Relaxed structures: Sc2Ge2Te5

The Sc and Ge atoms of Sc2Ge2Te5 were arranged in different patterns on the sites that they share. All patterns used one cell of 18 atoms with 8 of these sites, and the atoms and the lattice relaxed.

Sc2Ge2Te5 (P3m1), P3m1 order with 29% unlike pairs, relaxed in rev-vdW-DF2 (Quantum ESPRESSO):
{"group": "P3m1", "cell": {"a": 4.093, "c": 35.002}, "sites": [["Ge", "1a", 0, 0, 0.1683], ["Ge", "1a", 0, 0, 0.8325], ["Ge", "1b", "1/3", "2/3", 0.059], ["Ge", "1b", "1/3", "2/3", 0.5512], ["Sc", "1a", 0, 0, 0.3453], ["Sc", "1a", 0, 0, 0.6561], ["Sc", "1c", "2/3", "1/3", 0.447], ["Sc", "1c", "2/3", "1/3", 0.9464], ["Te", "1a", 0, 0, 0.4986], ["Te", "1a", 0, 0, 0.9953], ["Te", "1b", "1/3", "2/3", 0.2108], ["Te", "1b", "1/3", "2/3", 0.3983], ["Te", "1b", "1/3", "2/3", 0.7004], ["Te", "1b", "1/3", "2/3", 0.8975], ["Te", "1c", "2/3", "1/3", 0.1031], ["Te", "1c", "2/3", "1/3", 0.3001], ["Te", "1c", "2/3", "1/3", 0.6005], ["Te", "1c", "2/3", "1/3", 0.7897]]}

Sc2Ge2Te5 (P3m1), P3m1 order with 14% unlike pairs, relaxed in rev-vdW-DF2 (Quantum ESPRESSO):
{"group": "P3m1", "cell": {"a": 4.089, "c": 17.765}, "sites": [["Ge", "1a", 0, 0, 0.3344], ["Ge", "1b", "1/3", "2/3", 0.1174], ["Sc", "1a", 0, 0, 0.6805], ["Sc", "1c", "2/3", "1/3", 0.8889], ["Te", "1a", 0, 0, 0.9809], ["Te", "1b", "1/3", "2/3", 0.4174], ["Te", "1b", "1/3", "2/3", 0.7862], ["Te", "1c", "2/3", "1/3", 0.2025], ["Te", "1c", "2/3", "1/3", 0.5918]]}
